Relaxed structures: HfSe3

In HfSe3, a fraction x of the Hf atoms was replaced by Zr. Every composition used one cell of 16 atoms with 4 of these sites, and the atoms and the lattice relaxed.

HfSe3 (P21/m), relaxed in HSE06+D3 (VASP):
{"group": "P2_1/m", "cell": {"a": 5.367, "b": 3.709, "c": 9.606, "beta": 97.21}, "sites": [["Hf", "2e", 0.2156, 0.25, 0.3464], ["Se", "2e", 0.0421, 0.25, 0.8202], ["Se", "2e", 0.2619, 0.75, 0.5518], ["Se", "2e", 0.393, 0.75, 0.1764]]}

Hf3ZrSe12 (Cm), relaxed in rVV10 (our DFT code):
{"group": "Cm", "cell": {"a": 10.96, "b": 7.564, "c": 10.384, "beta": 114.35}, "sites": [["Hf", "2a", 0.0619, 0, 0.6577], ["Hf", "4b", 0.1878, 0.25, 0.3413], ["Se", "2a", 0.0112, 0.5, 0.1662], ["Se", "2a", 0.0113, 0, 0.1656], ["Se", "2a", 0.2346, 0.5, 0.1729], ["Se", "2a", 0.2353, 0, 0.1739], ["Se", "2a", 0.2697, 0, 0.553], ["Se", "2a", 0.2711, 0.5, 0.5529], ["Se", "4b", 0.0155, 0.2479, 0.8272], ["Se", "4b", 0.2388, 0.2479, 0.835], ["Se", "4b", 0.4792, 0.251, 0.4457], ["Zr", "2a", 0.0625, 0.5, 0.6594]]}

Hf3ZrSe12 (Cm), relaxed in r2SCAN+D3(BJ) (our DFT code):
{"group": "Cm", "cell": {"a": 10.812, "b": 7.468, "c": 10.262, "beta": 113.92}, "sites": [["Hf", "2a", 0.0602, 0, 0.6556], ["Hf", "4b", 0.1895, 0.25, 0.3433], ["Se", "2a", 0.0152, 0.5, 0.1696], ["Se", "2a", 0.0154, 0, 0.1689], ["Se", "2a", 0.2346, 0.5, 0.1738], ["Se", "2a", 0.2354, 0, 0.1749], ["Se", "2a", 0.2692, 0, 0.5525], ["Se", "2a", 0.2709, 0.5, 0.5524], ["Se", "4b", 0.0155, 0.2476, 0.8265], ["Se", "4b", 0.2347, 0.2476, 0.8318], ["Se", "4b", 0.4794, 0.2513, 0.4459], ["Zr", "2a", 0.0607, 0.5, 0.6572]]}

Hf3ZrSe12 (Cm), relaxed in r2SCAN+rVV10 (our DFT code):
{"group": "Cm", "cell": {"a": 10.826, "b": 7.472, "c": 10.26, "beta": 113.86}, "sites": [["Hf", "2a", 0.0599, 0, 0.6556], ["Hf", "4b", 0.1898, 0.25, 0.3434], ["Se", "2a", 0.0157, 0.5, 0.1696], ["Se", "2a", 0.0158, 0, 0.1689], ["Se", "2a", 0.235, 0.5, 0.1738], ["Se", "2a", 0.2358, 0, 0.1748], ["Se", "2a", 0.2692, 0, 0.5526], ["Se", "2a", 0.2708, 0.5, 0.5525], ["Se", "4b", 0.0151, 0.2476, 0.8266], ["Se", "4b", 0.2343, 0.2476, 0.8317], ["Se", "4b", 0.4794, 0.2513, 0.4458], ["Zr", "2a", 0.0605, 0.5, 0.6572]]}

HfZrSe6 (P-1), relaxed in rVV10 (our DFT code):
{"group": "P-1", "cell": {"a": 6.667, "b": 6.669, "c": 10.267, "alpha": 96.55, "beta": 107.79, "gamma": 110.73}, "sites": [["Hf", "2i", 0.3458, 0.562, 0.6577], ["Se", "2i", 0.0328, 0.769, 0.554], ["Se", "2i", 0.0988, 0.4906, 0.8354], ["Se", "2i", 0.1904, 0.236, 0.1725], ["Se", "2i", 0.3134, 0.2674, 0.8265], ["Se", "2i", 0.4061, 0.0134, 0.1652], ["Se", "2i", 0.4665, 0.7275, 0.4461], ["Zr", "2i", 0.1532, 0.9375, 0.3406]]}

HfZrSe6 (P-1), relaxed in r2SCAN+D3(BJ) (our DFT code):
{"group": "P-1", "cell": {"a": 6.58, "b": 6.581, "c": 10.18, "alpha": 96.25, "beta": 108.01, "gamma": 110.68}, "sites": [["Hf", "2i", 0.3456, 0.5603, 0.6558], ["Se", "2i", 0.0327, 0.7683, 0.5537], ["Se", "2i", 0.0998, 0.4869, 0.8322], ["Se", "2i", 0.1915, 0.2363, 0.1732], ["Se", "2i", 0.313, 0.2676, 0.8257], ["Se", "2i", 0.4058, 0.0176, 0.1685], ["Se", "2i", 0.4664, 0.7274, 0.4464], ["Zr", "2i", 0.1535, 0.9392, 0.3426]]}

HfZrSe6 (P-1), relaxed in r2SCAN+rVV10 (our DFT code):
{"group": "P-1", "cell": {"a": 6.588, "b": 6.59, "c": 10.191, "alpha": 96.17, "beta": 108.08, "gamma": 110.72}, "sites": [["Hf", "2i", 0.3457, 0.56, 0.6556], ["Se", "2i", 0.0328, 0.7682, 0.5537], ["Se", "2i", 0.1001, 0.4865, 0.8319], ["Se", "2i", 0.1912, 0.2367, 0.1732], ["Se", "2i", 0.3134, 0.2673, 0.8257], ["Se", "2i", 0.4057, 0.0181, 0.1688], ["Se", "2i", 0.4662, 0.7274, 0.4463], ["Zr", "2i", 0.1534, 0.9394, 0.3427]]}

HfZr3Se12 (Cm), relaxed in rVV10 (our DFT code):
{"group": "Cm", "cell": {"a": 10.986, "b": 7.594, "c": 10.404, "beta": 114.42}, "sites": [["Hf", "2a", 0.062, 0, 0.6578], ["Se", "2a", 0.0114, 0.5, 0.1642], ["Se", "2a", 0.0116, 0, 0.1637], ["Se", "2a", 0.2336, 0.5, 0.172], ["Se", "2a", 0.2343, 0, 0.173], ["Se", "2a", 0.2704, 0, 0.555], ["Se", "2a", 0.2718, 0.5, 0.5549], ["Se", "4b", 0.0156, 0.2479, 0.8268], ["Se", "4b", 0.2385, 0.2479, 0.8351], ["Se", "4b", 0.4794, 0.2511, 0.4465], ["Zr", "2a", 0.0626, 0.5, 0.6595], ["Zr", "4b", 0.1877, 0.25, 0.3415]]}

HfZr3Se12 (Cm), relaxed in r2SCAN+D3(BJ) (our DFT code):
{"group": "Cm", "cell": {"a": 10.842, "b": 7.501, "c": 10.282, "beta": 114.01}, "sites": [["Hf", "2a", 0.0604, 0, 0.6559], ["Se", "2a", 0.0151, 0.5, 0.1675], ["Se", "2a", 0.0153, 0, 0.1668], ["Se", "2a", 0.2333, 0.5, 0.1725], ["Se", "2a", 0.2342, 0, 0.1736], ["Se", "2a", 0.27, 0, 0.5548], ["Se", "2a", 0.2717, 0.5, 0.5547], ["Se", "4b", 0.0158, 0.2476, 0.8261], ["Se", "4b", 0.2347, 0.2476, 0.8319], ["Se", "4b", 0.4797, 0.2513, 0.4469], ["Zr", "2a", 0.061, 0.5, 0.6575], ["Zr", "4b", 0.1894, 0.25, 0.3434]]}

HfZr3Se12 (Cm), relaxed in r2SCAN+rVV10 (our DFT code):
{"group": "Cm", "cell": {"a": 10.859, "b": 7.508, "c": 10.289, "beta": 113.95}, "sites": [["Hf", "2a", 0.0601, 0, 0.6558], ["Se", "2a", 0.0156, 0.5, 0.1678], ["Se", "2a", 0.0158, 0, 0.1671], ["Se", "2a", 0.2337, 0.5, 0.1726], ["Se", "2a", 0.2345, 0, 0.1736], ["Se", "2a", 0.27, 0, 0.5549], ["Se", "2a", 0.2717, 0.5, 0.5548], ["Se", "4b", 0.0154, 0.2476, 0.826], ["Se", "4b", 0.2342, 0.2476, 0.8316], ["Se", "4b", 0.4797, 0.2514, 0.4468], ["Zr", "2a", 0.0607, 0.5, 0.6574], ["Zr", "4b", 0.1896, 0.25, 0.3436]]}

ZrSe3 (P21/m), relaxed in HSE06+D3 (VASP):
{"group": "P2_1/m", "cell": {"a": 5.401, "b": 3.747, "c": 9.649, "beta": 97.16}, "sites": [["Se", "2e", 0.04, 0.25, 0.8209], ["Se", "2e", 0.262, 0.75, 0.5527], ["Se", "2e", 0.3906, 0.75, 0.175], ["Zr", "2e", 0.216, 0.25, 0.3463]]}
